Relaxed structures: PdGeS3

In PdGeS3, every S atom was replaced by O or Te. Each began in the structure of PdGeS3, and the atoms and the lattice relaxed within its symmetry.

PdGeS3 (C2/m), relaxed in r2SCAN+rVV10 (VASP):
{"group": "C2/m", "cell": {"a": 14.172, "b": 3.462, "c": 9.098, "beta": 106.95}, "sites": [["Ge", "4i", 0.0851, 0.5, 0.8089], ["Pd", "4i", 0.114, 0, 0.4731], ["S", "4i", 0.0786, 0.5, 0.293], ["S", "4i", 0.1288, 0, 0.9687], ["S", "4i", 0.1772, 0.5, 0.6469]]}

PdGeS3 (C2/m), relaxed in rev-vdW-DF2 (VASP):
{"group": "C2/m", "cell": {"a": 14.214, "b": 3.487, "c": 9.046, "beta": 107.0}, "sites": [["Ge", "4i", 0.0852, 0.5, 0.811], ["Pd", "4i", 0.1148, 0, 0.4727], ["S", "4i", 0.08, 0.5, 0.2919], ["S", "4i", 0.1294, 0, 0.9741], ["S", "4i", 0.1787, 0.5, 0.6472]]}

PdGeO3 (C2/m), relaxed in rev-vdW-DF2 (VASP):
{"group": "C2/m", "cell": {"a": 12.585, "b": 3.061, "c": 6.671, "beta": 103.11}, "sites": [["Ge", "4i", 0.1102, 0.5, 0.8369], ["O", "4i", 0.0373, 0.5, 0.2209], ["O", "4i", 0.1545, 0, 0.9668], ["O", "4i", 0.1649, 0.5, 0.6086], ["Pd", "4i", 0.1011, 0, 0.4149]]}

PdGeTe3 (C2/m), unstable to distortion according to a learned potential, relaxed in rev-vdW-DF2 (VASP) (doubtful: two programs disagree under rev-vdW-DF2):
{"group": "C2/m", "cell": {"a": 15.794, "b": 3.988, "c": 9.799, "beta": 104.13}, "sites": [["Ge", "4i", 0.0893, 0.5, 0.8118], ["Pd", "4i", 0.1243, 0, 0.4658], ["Te", "4i", 0.0827, 0.5, 0.2858], ["Te", "4i", 0.1332, 0, 0.9904], ["Te", "4i", 0.1936, 0.5, 0.6358]]}
